Computed properties of Ru2Co3Pd2 (C2/m)

Ru2Co3Pd2 was modelled from Fe2Co3Pt2 (C2/m) by replacing Pt by Pd, then replacing Fe by Ru.

PBEsol: plane-wave DFT (our DFT code), gave the structure
HSE12s: hybrid DFT (our DFT code), at the PBEsol geometry
MACE-MPA-0: machine-learned potential, relaxed for itself

Computing times, on virtual CPUs of a shared Intel Xeon server
Method | k-points | One run
PBEsol (our DFT code) | 10×10×6 | 2 min on 2 CPUs
r2SCAN (VASP) | 10×10×6 | not given
HSE12s (our DFT code) | 8×8×5 | 4 min on 8 CPUs
MACE-MPA-0 | n/a | under 1 s on 1 CPU
PBEsol+DMFT (w2dynamics) | 10×10×6 | not given
One run is the wall time to compute the 7-atom cell from scratch, at fixed geometry with those k-points, plus any analysis of its bands, orbitals and charges, which differs between methods. DMFT's k-points and times are for primitive cells, which can have fewer atoms, and one run covers its bands and all the iterations of its loop.

HSE12s tends to make a metal's bands too wide and its moments too large, so a GGA is often nearer to measurement. HSE12s is a refit of the screened hybrid HSE06, with more exact exchange of half the range. The density of states is a broadened average over interpolated bands, and can be 20% or more from the value at the Fermi level itself. Bulk Ru2Co3Pd2 was computed with parallel spins. At its relaxed geometry under PBEsol, the lower of two antiparallel starts ends within 15 meV per magnetic atom, so the true order is left open.

data_Ru2Co3Pd2
_symmetry_space_group_name_H-M 'C2/m'
_symmetry_Int_Tables_number 12
_cell_length_a 8.202
_cell_length_b 3.693
_cell_length_c 5.852
_cell_angle_alpha 90
_cell_angle_beta 98.79
_cell_angle_gamma 90
loop_
_atom_site_label
_atom_site_fract_x
_atom_site_fract_y
_atom_site_fract_z
Ru1 0.1364 0 0.4288
Co1 0 0 0
Co2 0.4313 0 0.297
Pd1 0.7092 0 0.141

Property | PBEsol | HSE12s | MACE-MPA-0
Formation energy (eV/atom) | 0.172 | n/a | 0.173
Spin moment per atom (μB) | 0.70 | 1.63 | n/a
Volume per atom (Å³) | 12.51 | n/a | 13.21
Bulk modulus (GPa) | n/a | n/a | 196
Density of states at E_F (states/eV per atom) | 1.33 | 0.36 | n/a

It has no band gap in PBEsol, and the states at the Fermi level are mainly Co d and Ru d. It has none in HSE12s either. The hybrid HSE06 in our DFT code has no result, as it relaxes the parent to another structure. Dynamical mean-field theory (PBEsol+DMFT in w2dynamics; U = 7.3 eV and J = 0.88 eV on Co d; U = 5.1 eV and J = 0.7 eV on Pd d; U = 4.7 eV and J = 0.62 eV on Ru d) describes the paramagnet at 600 K. Such results depend on U and J. The paramagnet is a metal whose quasiparticles are damped, so its mass enhancement is rough. It has a mass enhancement of 2.1 and unscreened d moments of up to 1.1 μB.

At 0 K, MACE-MPA-0 finds no imaginary vibration in a supercell of 56 atoms. In PBEsol it is unstable against its elements.